Relaxed structures: Ga2Al2N3P

Superlattices of Ga2Al2N3P and In2Al2N3P were built with (0001) interfaces. Each has n planes of Ga and then n of In, and n was varied. Indices refer to the conventional cell of the ordered crystal (R3m). Each stands free: its atoms and lattice relaxed, so the two kinds of layer share one in-plane lattice. The two pure crystals are given unstrained, in the same structure.

InGaAl2N3P (R3m), 1 + 1 superlattice, unstable to distortion according to a learned potential, relaxed in r2SCAN (VASP):
{"group": "R3m", "cell": {"a": 3.086, "c": 40.936}, "sites": [["Al", "3a", 0, 0, 0.2263], ["Al", "3a", 0, 0, 0.7667], ["Ga", "3a", 0, 0, 0.4966], ["In", "3a", 0, 0, 0.0313], ["N", "3a", 0, 0, 0.0859], ["N", "3a", 0, 0, 0.5448], ["N", "3a", 0, 0, 0.813], ["P", "3a", 0, 0, 0.2854]]}

InGaAl2N3P (R3m), 1 + 1 superlattice, unstable to distortion according to a learned potential, relaxed in PBEsol (Quantum ESPRESSO):
{"group": "R3m", "cell": {"a": 3.085, "c": 40.113}, "sites": [["Al", "3a", 0, 0, 0.2346], ["Al", "3a", 0, 0, 0.7722], ["Ga", "3a", 0, 0, 0.5033], ["In", "3a", 0, 0, 0.9713], ["N", "3a", 0, 0, 0.1871], ["N", "3a", 0, 0, 0.4541], ["N", "3a", 0, 0, 0.9158], ["P", "3a", 0, 0, 0.7116]]}

InGaAl2N3P (R3m), 2 + 2 superlattice, unstable to distortion according to a learned potential, relaxed in r2SCAN (VASP):
{"group": "R3m", "cell": {"a": 3.217, "c": 74.179}, "sites": [["Al", "3a", 0, 0, 0.1133], ["Al", "3a", 0, 0, 0.3716], ["Al", "3a", 0, 0, 0.6217], ["Al", "3a", 0, 0, 0.8869], ["Ga", "3a", 0, 0, 0.0041], ["Ga", "3a", 0, 0, 0.2543], ["In", "3a", 0, 0, 0.5157], ["In", "3a", 0, 0, 0.7426], ["N", "3a", 0, 0, 0.03], ["N", "3a", 0, 0, 0.2819], ["N", "3a", 0, 0, 0.3962], ["N", "3a", 0, 0, 0.5473], ["N", "3a", 0, 0, 0.7717], ["N", "3a", 0, 0, 0.9132], ["P", "3a", 0, 0, 0.1452], ["P", "3a", 0, 0, 0.6543]]}

InGaAl2N3P (R3m), 2 + 2 superlattice, unstable to distortion according to a learned potential, relaxed in PBEsol (Quantum ESPRESSO):
{"group": "R3m", "cell": {"a": 3.211, "c": 73.948}, "sites": [["Al", "3a", 0, 0, 0.1137], ["Al", "3a", 0, 0, 0.3786], ["Al", "3a", 0, 0, 0.6281], ["Al", "3a", 0, 0, 0.8863], ["Ga", "3a", 0, 0, 0.7461], ["Ga", "3a", 0, 0, 0.9957], ["In", "3a", 0, 0, 0.257], ["In", "3a", 0, 0, 0.4848], ["N", "3a", 0, 0, 0.0871], ["N", "3a", 0, 0, 0.228], ["N", "3a", 0, 0, 0.4532], ["N", "3a", 0, 0, 0.6033], ["N", "3a", 0, 0, 0.7184], ["N", "3a", 0, 0, 0.9697], ["P", "3a", 0, 0, 0.3459], ["P", "3a", 0, 0, 0.8541]]}

In2Al2N3P (R3m), relaxed in r2SCAN (VASP):
{"group": "R3m", "cell": {"a": 3.401, "c": 35.649}, "sites": [["Al", "3a", 0, 0, 0.2394], ["Al", "3a", 0, 0, 0.755], ["In", "3a", 0, 0, 0.0127], ["In", "3a", 0, 0, 0.4968], ["N", "3a", 0, 0, 0.0737], ["N", "3a", 0, 0, 0.5592], ["N", "3a", 0, 0, 0.8072], ["P", "3a", 0, 0, 0.3059]]}

In2Al2N3P (R3m), relaxed in PBEsol (Quantum ESPRESSO):
{"group": "R3m", "cell": {"a": 3.375, "c": 35.775}, "sites": [["Al", "3a", 0, 0, 0.2388], ["Al", "3a", 0, 0, 0.7551], ["In", "3a", 0, 0, 0.0135], ["In", "3a", 0, 0, 0.4969], ["N", "3a", 0, 0, 0.074], ["N", "3a", 0, 0, 0.5589], ["N", "3a", 0, 0, 0.8073], ["P", "3a", 0, 0, 0.3055]]}
